Relaxed structures from a DFT study of Sc on Y's site in Y2O3 (Ia-3)

They can include metastable forms and reference structures, such as a clean host or a free molecule. Learned potentials proposed many of the starting structures, and made any amorphous part.

A periodic cell (O48ScY31, charge +1, net moment 1 μB), relaxed in HSE06:
80
Lattice="0 0 -10.6087 0 10.6087 0 10.6087 0 0" pbc="T T T"
Y 7.967 2.284 -10.605
Y 2.637 2.985 -10.595
O 3.846 1.388 -9.563
O 6.803 3.919 -9.574
O 1.477 6.755 -9.558
O 9.183 9.261 -9.648
O 9.641 1.425 -9.298
O 1.043 3.846 -9.23
O 6.342 6.806 -9.24
O 4.173 9.115 -9.23
O 6.702 1.035 -9.128
O 3.922 4.264 -9.123
O 9.219 6.358 -9.12
O 1.266 9.774 -9.089
Y 5.325 2.669 -8.313
Y 10.558 7.918 -8.318
Y 7.603 5.3 -7.957
Y 8.337 10.594 -7.991
Y 3.086 0.048 -7.917
Y 2.304 5.313 -7.949
Y 0.013 2.637 -7.636
Y 5.298 7.944 -7.606
O 1.391 0.989 -6.83
O 9.238 4.25 -6.813
O 3.915 6.351 -6.786
O 6.691 9.561 -6.815
O 4.279 1.494 -6.676
O 6.357 3.813 -6.691
O 1.029 6.794 -6.688
O 9.569 9.106 -6.711
O 9.136 1.37 -6.382
O 1.493 3.9 -6.358
O 6.79 6.683 -6.355
O 3.827 9.235 -6.334
Y 2.66 2.299 -5.288
Y 7.965 2.989 -5.317
Y 0 5.292 -5.3
Y 5.304 5.295 -5.308
Y 2.645 7.612 -5.292
Y 7.959 8.297 -5.316
Y 0.001 10.593 -5.303
Y 5.325 10.601 -5.284
O 6.811 1.37 -4.254
O 3.812 3.908 -4.264
O 9.125 6.686 -4.256
O 1.489 9.226 -4.199
O 1.042 1.486 -3.918
O 9.564 3.799 -3.924
O 4.253 6.78 -3.926
O 6.363 9.107 -3.927
O 3.917 1.036 -3.792
O 6.684 4.249 -3.823
O 1.375 6.35 -3.8
O 9.231 9.56 -3.827
Y 5.313 2.645 -2.997
Y 10.591 7.957 -2.979
Y 2.997 5.279 -2.666
Y 8.301 5.29 -2.663
Y 7.614 10.589 -2.653
Y 2.274 0.016 -2.611
Y 10.599 2.639 -2.288
Y 5.314 7.942 -2.33
O 1.377 4.239 -1.491
O 6.682 6.345 -1.501
O 3.912 9.544 -1.502
O 9.255 0.964 -1.442
O 6.368 1.479 -1.379
O 4.251 3.799 -1.378
O 9.561 6.775 -1.384
O 0.977 9.175 -1.249
O 3.798 6.685 -1.053
O 1.395 1.345 -0.966
O 9.121 3.902 -1.045
O 6.776 9.221 -1.049
Sc 10.515 0.058 -0.079
Y 2.692 8.265 -0.059
Y 5.306 0.003 -0.016
Y 5.312 5.29 -0.008
Y 10.602 5.298 -0.013
Y 7.957 7.616 -0.024
